Relaxed structures: Co9Se8

One point defect at a time was put into Co9Se8: Co vacancy (7-fold site); Se vacancy (4-fold site). The perfect cell has 34 atoms. Its lattice was held, and the atoms relaxed.

Co9Se8 (started in I4/mmm), relaxed in r2SCAN:
{"group": "Fm-3m", "cell": {"a": 10.231}, "sites": [["Co", "4a", 0, 0, 0], ["Co", "32f", 0.1232, 0.1232, 0.3768], ["Se", "8c", 0.25, 0.25, 0.25], ["Se", "24e", 0, 0, 0.2363]]}

A neutral Co vacancy (7-fold site) in Co9Se8 (I4/mmm), 34-atom cell, relaxed in PBEsol:
33
Lattice="5.0755 0 5.0753 5.0755 0 -5.0753 0 10.1506 0" pbc="T T T"
Se 5.076 0.006 -2.685
Se 2.541 7.63 -2.535
Se 5.072 5.071 -2.386
Co 3.81 1.275 -1.265
Co 6.327 1.25 -1.252
Co 6.343 8.89 -1.261
Co 3.833 8.913 -1.242
Co 0.007 0.014 0.007
Se 2.39 0.006 0
Se 7.769 0 0
Se 0 2.401 0
Se 5.07 2.697 -0.005
Se 2.689 5.071 -0.003
Co 5.093 5.089 0.018
Se 7.475 5.084 0.014
Se 5.083 7.471 0.007
Se 0.003 7.758 0.003
Co 6.314 1.254 1.238
Co 8.904 3.833 1.215
Co 1.243 6.3 1.243
Co 3.823 1.25 1.251
Co 1.254 3.803 1.254
Co 8.893 6.329 1.255
Co 3.815 8.89 1.268
Co 6.326 8.913 1.25
Se 5.09 5.084 2.399
Se 2.527 2.514 2.527
Se 7.591 2.559 2.516
Se 2.545 7.569 2.545
Se 5.075 0 2.694
Co 6.291 3.833 3.829
Co 3.839 6.275 3.838
Co 6.331 6.329 3.817

A neutral Co vacancy (7-fold site) in Co9Se8 (I4/mmm), 34-atom cell, relaxed in r2SCAN:
33
Lattice="5.1156 0 5.1156 5.1156 0 -5.1156 0 10.2313 0" pbc="T T T"
Co 3.851 6.381 -3.849
Se 5.114 0.003 -2.694
Se 2.561 7.695 -2.554
Se 5.115 5.112 -2.413
Co 3.839 1.284 -1.277
Co 6.37 1.253 -1.262
Co 1.266 6.381 -1.264
Co 3.865 8.985 -1.25
Co 6.393 8.959 -1.27
Co 0.009 0.016 0.009
Se 2.422 0.003 -0.002
Se 7.818 0 -0.002
Se 0.004 2.433 0.004
Se 5.109 2.707 -0.006
Se 2.702 5.112 -0.001
Co 5.137 5.133 0.022
Se 7.547 5.133 0.023
Se 5.124 7.544 0.008
Se 0.005 7.81 0.005
Co 6.358 1.263 1.243
Co 8.976 3.867 1.227
Co 3.853 1.253 1.254
Co 1.259 3.833 1.259
Co 1.25 6.344 1.25
Co 3.846 8.959 1.277
Co 6.374 8.987 1.259
Se 5.138 5.133 2.431
Se 2.537 2.52 2.537
Se 7.648 2.577 2.532
Se 2.563 7.626 2.563
Se 5.114 0 2.703
Co 6.343 3.867 3.86
Co 3.872 6.327 3.872

A neutral Se vacancy (4-fold site) in Co9Se8 (I4/mmm), 34-atom cell, spin-polarized, relaxed in PBEsol:
{"group": "P-4m2", "cell": {"a": 7.178, "c": 10.151}, "sites": [["Co", "2g", 0, 0.5, 0.2511], ["Co", "4j", 0, 0.1917, 0.913], ["Co", "4j", 0, 0.2534, 0.6342], ["Co", "4k", 0.2352, 0.5, 0.8771], ["Co", "4k", 0.2472, 0.5, 0.6323], ["Se", "1b", 0.5, 0.5, 0], ["Se", "1c", 0.5, 0.5, 0.5], ["Se", "1d", 0, 0, 0.5], ["Se", "2g", 0, 0.5, 0.0205], ["Se", "2g", 0, 0.5, 0.4899], ["Se", "8l", 0.231, 0.2585, 0.2412]]}

A neutral Se vacancy (4-fold site) in Co9Se8 (I4/mmm), 34-atom cell, spin-polarized, relaxed in r2SCAN (doubtful):
{"group": "P-4m2", "cell": {"a": 7.235, "c": 10.231}, "sites": [["Co", "2g", 0, 0.5, 0.2516], ["Co", "4j", 0, 0.177, 0.9135], ["Co", "4j", 0, 0.2567, 0.6326], ["Co", "4k", 0.2375, 0.5, 0.8752], ["Co", "4k", 0.2432, 0.5, 0.6328], ["Se", "1b", 0.5, 0.5, 0], ["Se", "1c", 0.5, 0.5, 0.5], ["Se", "1d", 0, 0, 0.5], ["Se", "2g", 0, 0.5, 0.0159], ["Se", "2g", 0, 0.5, 0.4876], ["Se", "8l", 0.2313, 0.2575, 0.241]]}
